Relaxed structures: HfTiO4

One point defect at a time was put into HfTiO4: O vacancy (next to 2 Hf and 2 Ti); Ti vacancy; Ti-on-Hf antisite. The perfect cell has 24 atoms. Its lattice was held, and the atoms relaxed.

A neutral O vacancy (next to 2 Hf and 2 Ti) in HfTiO4 (Pc), 24-atom cell, relaxed in PBEsol (VASP):
23
Lattice="-4.6113 0 -4.7511 4.8355 5.2682 -0.2203 4.8355 -5.2682 -0.2203" pbc="T T T"
O 2.558 2.17 -4.868
O -2.312 2.173 -4.65
Ti 3.822 1.046 -4.134
Hf 1.347 3.821 -4.057
Hf 1.371 -1.415 -4.043
Ti -1.045 1.02 -3.874
O 0.213 -3.055 -3.165
O 0.195 2.214 -3.14
O 5.045 -0.302 -2.914
O 0.075 -0.343 -2.751
O 2.622 0.406 -2.751
O 2.473 -2.188 -2.402
O 2.425 3.155 -2.412
Hf 6.084 1.413 -1.736
Ti 3.692 4.239 -1.652
Ti 3.704 -1 -1.63
Hf 1.239 1.441 -1.535
O 4.914 -2.218 -0.886
O 4.948 3.025 -0.928
O 7.286 -0.342 -0.577
O 4.854 -4.948 -0.454
O 4.841 0.334 -0.446
O 2.519 -0.414 -0.209

A neutral Ti vacancy in HfTiO4 (Pc), 24-atom cell, spin-polarized, relaxed in PBEsol (VASP):
23
Lattice="-4.6113 0 -4.7511 4.8355 5.2682 -0.2203 4.8355 -5.2682 -0.2203" pbc="T T T"
O 2.694 2.297 -4.709
O -2.114 2.383 -4.571
Ti 3.857 0.971 -4.053
Hf 1.521 -1.43 -3.898
Hf 1.519 3.767 -3.79
O 4.555 -0.765 -3.345
O 0.386 -3.273 -3.195
O 0.516 2.04 -3.078
O -0.131 -0.68 -2.982
O 7.079 0.12 -2.876
O 2.386 0.306 -2.84
O 2.516 -2.26 -2.316
O 2.672 2.944 -2.148
Ti 3.795 4.406 -1.698
Hf 6.221 1.527 -1.573
Ti 3.729 -0.956 -1.547
Hf 1.466 1.439 -1.305
O 4.496 0.644 -1.092
O 5.057 -2.03 -0.888
O 5.101 3.265 -0.834
O 4.565 -4.626 -0.729
O 7.1 -0.185 -0.542
O 2.197 -0.37 -0.367

A neutral Ti-on-Hf antisite in HfTiO4 (Pc), 24-atom cell, relaxed in PBEsol (VASP):
24
Lattice="-4.6113 0 -4.7511 4.8355 5.2682 -0.2203 4.8355 -5.2682 -0.2203" pbc="T T T"
O 2.615 2.225 -4.842
O -2.242 2.232 -4.522
Ti 3.801 0.977 -4.08
Ti 1.48 -1.512 -3.988
Ti -0.964 0.983 -3.885
Hf 1.498 3.796 -3.914
O 4.782 -0.577 -3.161
O 0.269 -3.232 -3.141
O 0.286 2.056 -3.091
O 0.005 -0.627 -3.027
O 2.545 -4.951 -2.773
O 2.558 0.398 -2.722
O 2.423 -2.156 -2.384
O 2.505 3.047 -2.295
Hf 6.189 1.466 -1.701
Ti 3.69 -0.985 -1.626
Ti 3.756 4.277 -1.632
Hf 1.386 1.466 -1.392
O 5.009 3.207 -0.851
O 5.019 -2.022 -0.788
O 4.598 -4.701 -0.725
O 4.599 0.616 -0.742
O 7.18 -0.402 -0.443
O 2.36 -0.312 -0.299
